Relaxed structures: AgNCO

In AgNCO, one C atom in 8 was replaced by Ge or As. All runs used one cell of 32 atoms, in which the atoms and the lattice relaxed.

Ge substituting for C in AgNCO (P21/m), 1 in 8, relaxed in r2SCAN+D3(BJ):
32
Lattice="0.2054 6.0561 5.7694 0.2054 -6.0561 5.7694 6.8228 0 6.0169" pbc="T T T"
C 1.146 -1.514 2.459
O 1.632 -1.514 3.541
N 2.804 1.418 4.592
Ag 3.395 3.033 5.848
Ag 3.489 -2.989 5.973
Ag 3.489 -0.039 5.973
Ag 6.771 0.004 6.061
N 1.259 -1.514 6.611
N 0.883 4.542 7.126
N 4.265 -1.514 7.314
O 2.136 -4.415 8.153
O 2.136 1.387 8.153
O 5.425 1.527 8.227
Ge 1.192 -1.514 8.313
C 4.672 -1.514 8.44
O 5.534 4.542 9.106
C 2.585 -4.537 9.248
C 2.585 1.509 9.248
C 5.833 1.54 9.342
O 5.091 -1.514 9.552
O 1.779 -1.514 9.855
N 3.009 1.61 10.361
N 6.216 -4.595 10.477
N 6.216 1.567 10.477
Ag 7.022 -3.038 11.647
Ag 3.601 -0.005 11.618
Ag 7.022 0.01 11.647
Ag 6.976 3.024 11.83
N 4.331 -1.514 12.944
C 5.014 -1.514 13.913
O 5.631 1.501 13.997
C 6.038 1.488 15.111

Ge substituting for C in AgNCO (P21/m), 1 in 8, relaxed in rVV10:
32
Lattice="0.0872 6.2745 5.7963 0.0872 -6.2745 5.7963 6.794 0 5.9061" pbc="T T T"
C 1.08 -1.569 2.463
O 1.629 -1.569 3.526
N 2.84 1.442 4.548
Ag 3.31 3.131 5.782
Ag 3.423 -3.083 5.944
Ag 3.423 -0.055 5.944
Ag 6.732 -0.004 5.954
N 1.083 -1.569 6.625
N 0.616 4.706 7.183
N 4.078 -1.569 7.311
O 1.995 -4.658 8.13
O 1.995 1.521 8.13
O 5.31 1.606 8.135
Ge 0.994 -1.569 8.365
C 4.539 -1.569 8.428
O 5.369 4.706 9.048
C 2.467 -4.759 9.229
C 2.467 1.622 9.229
C 5.754 1.614 9.248
O 4.995 -1.569 9.536
O 1.647 -1.569 9.919
N 2.927 1.695 10.344
N 6.186 -4.77 10.378
N 6.186 1.632 10.378
Ag 6.872 -3.152 11.57
Ag 3.397 0.006 11.578
Ag 6.872 0.014 11.57
Ag 6.819 3.142 11.75
N 4.027 -1.569 12.9
C 4.722 -1.569 13.876
O 5.398 1.532 13.932
C 5.841 1.523 15.045

As substituting for C in AgNCO (P21/m), 1 in 8, spin-polarized, relaxed in r2SCAN+D3(BJ):
32
Lattice="0.2157 6.1432 5.5392 0.1556 -6.1268 5.5081 6.9967 0.0417 5.7604" pbc="T T T"
C 1.134 -1.508 2.288
C 2.424 1.35 3.261
O 1.492 -1.518 3.417
N 2.786 1.354 4.402
Ag 0.21 -5.988 5.502
Ag 3.122 3.219 5.502
Ag 3.732 -0.067 5.635
Ag 0.426 0.084 5.568
Ag 2.644 -2.764 5.865
N 4.554 -1.716 6.693
N 1.042 4.645 6.666
N 1.129 -1.51 6.752
O 2.181 -4.764 7.648
C 4.913 -1.599 7.841
O 5.637 1.502 7.819
O 2.291 1.69 7.797
C 4.598 4.461 7.918
As 1.014 -1.345 8.506
O 5.368 -1.521 8.931
C 6.052 1.517 8.933
C 2.729 1.689 8.904
C 5.959 -4.453 8.987
O 4.753 4.425 9.091
O 2.536 -1.522 9.15
N 3.152 1.691 10.027
N 6.293 -4.396 10.14
N 6.454 1.541 10.06
Ag 4.017 0.012 11.024
Ag 6.94 3.22 11.276
Ag 6.805 -2.764 11.445
N 4.669 -1.655 12.223
O 5.824 1.612 13.397

As substituting for C in AgNCO (P21/m), 1 in 8, spin-polarized, relaxed in rVV10:
32
Lattice="0.2366 6.3799 5.4934 -0.2679 -6.5227 5.6567 6.8381 0.2071 5.5636" pbc="T T T"
C 0.99 -1.538 2.284
C 2.355 1.45 3.084
O 1.469 -1.539 3.38
N 2.836 1.456 4.191
Ag 3.243 3.226 5.373
Ag 3.531 -0.06 5.476
Ag 0.161 -0.082 5.614
Ag 6.688 0.361 5.597
Ag 2.406 -2.945 5.923
N 4.132 -1.676 6.701
N 0.769 4.851 6.656
N 0.8 -1.713 6.794
O 1.596 -5.055 7.644
O 5.372 1.701 7.718
C 4.559 -1.556 7.832
O 2.035 1.742 7.797
C 4.491 4.671 7.78
As 0.68 -1.393 8.567
C 5.852 1.706 8.816
C 5.494 -4.542 8.875
O 5.073 -1.467 8.909
C 2.512 1.742 8.899
O 4.778 4.598 8.939
O 2.177 -1.73 9.287
N 6.339 1.716 9.923
N 5.836 -4.507 10.039
N 2.986 1.747 10.016
Ag 3.593 -0.039 11.042
Ag 6.888 3.392 11.102
Ag 6.362 -2.855 11.303
N 3.996 -1.786 12.245
O 5.377 1.787 13.228
